Relaxed structures: HfTi2Te6

Biaxial strain was applied to HfTi2Te6 in the (0001) plane. Positive strain is tensile. The atoms and the rest of the lattice relaxed, so that the only stress is the imposed one.

HfTi2Te6 (P-31m), -2.4% biaxial strain in the (0001) plane, relaxed in r2SCAN+D3(BJ) (VASP):
{"group": "P-31m", "cell": {"a": 6.508, "c": 6.738}, "sites": [["Hf", "1a", 0, 0, 0], ["Te", "6k", 0, 0.3415, 0.2597], ["Ti", "2c", "1/3", "2/3", 0]]}

HfTi2Te6 (P-31m), -2.4% biaxial strain in the (0001) plane, relaxed in rev-vdW-DF2 (VASP):
{"group": "P-31m", "cell": {"a": 6.461, "c": 6.682}, "sites": [["Hf", "1a", 0, 0, 0], ["Te", "6k", 0, 0.3416, 0.2664], ["Ti", "2c", "1/3", "2/3", 0]]}

HfTi2Te6 (P-31m), -1.2% biaxial strain in the (0001) plane, relaxed in r2SCAN+D3(BJ) (VASP):
{"group": "P-31m", "cell": {"a": 6.588, "c": 6.651}, "sites": [["Hf", "1a", 0, 0, 0], ["Te", "6k", 0, 0.3415, 0.2597], ["Ti", "2c", "1/3", "2/3", 0]]}

HfTi2Te6 (P-31m), -1.2% biaxial strain in the (0001) plane, relaxed in rev-vdW-DF2 (VASP):
{"group": "P-31m", "cell": {"a": 6.541, "c": 6.609}, "sites": [["Hf", "1a", 0, 0, 0], ["Te", "6k", 0, 0.3417, 0.2659], ["Ti", "2c", "1/3", "2/3", 0]]}

HfTi2Te6 (P-31m), +1.2% biaxial strain in the (0001) plane, relaxed in r2SCAN+D3(BJ) (VASP):
{"group": "P-31m", "cell": {"a": 6.748, "c": 6.55}, "sites": [["Hf", "1a", 0, 0, 0], ["Te", "6k", 0, 0.3414, 0.2577], ["Ti", "2c", "1/3", "2/3", 0]]}

HfTi2Te6 (P-31m), +1.2% biaxial strain in the (0001) plane, relaxed in rev-vdW-DF2 (VASP):
{"group": "P-31m", "cell": {"a": 6.7, "c": 6.499}, "sites": [["Hf", "1a", 0, 0, 0], ["Te", "6k", 0, 0.3417, 0.2639], ["Ti", "2c", "1/3", "2/3", 0]]}

HfTi2Te6 (P-31m), +2.4% biaxial strain in the (0001) plane, relaxed in r2SCAN+D3(BJ) (VASP):
{"group": "P-31m", "cell": {"a": 6.828, "c": 6.504}, "sites": [["Hf", "1a", 0, 0, 0], ["Te", "6k", 0, 0.3413, 0.2565], ["Ti", "2c", "1/3", "2/3", 0]]}

HfTi2Te6 (P-31m), +2.4% biaxial strain in the (0001) plane, relaxed in rev-vdW-DF2 (VASP):
{"group": "P-31m", "cell": {"a": 6.779, "c": 6.455}, "sites": [["Hf", "1a", 0, 0, 0], ["Te", "6k", 0, 0.3417, 0.2626], ["Ti", "2c", "1/3", "2/3", 0]]}

HfTi2Te6 (P-31m), +2.4% biaxial strain in the (0001) plane, other dimensions held, relaxed in r2SCAN+D3(BJ) (VASP):
{"group": "P-31m", "cell": {"a": 6.828, "c": 6.597}, "sites": [["Hf", "1a", 0, 0, 0], ["Te", "6k", 0, 0.3413, 0.2536], ["Ti", "2c", "1/3", "2/3", 0]]}

HfTi2Te6 (P-31m), +2.4% biaxial strain in the (0001) plane, other dimensions held, relaxed in rev-vdW-DF2 (VASP):
{"group": "P-31m", "cell": {"a": 6.779, "c": 6.549}, "sites": [["Hf", "1a", 0, 0, 0], ["Te", "6k", 0, 0.3417, 0.2597], ["Ti", "2c", "1/3", "2/3", 0]]}
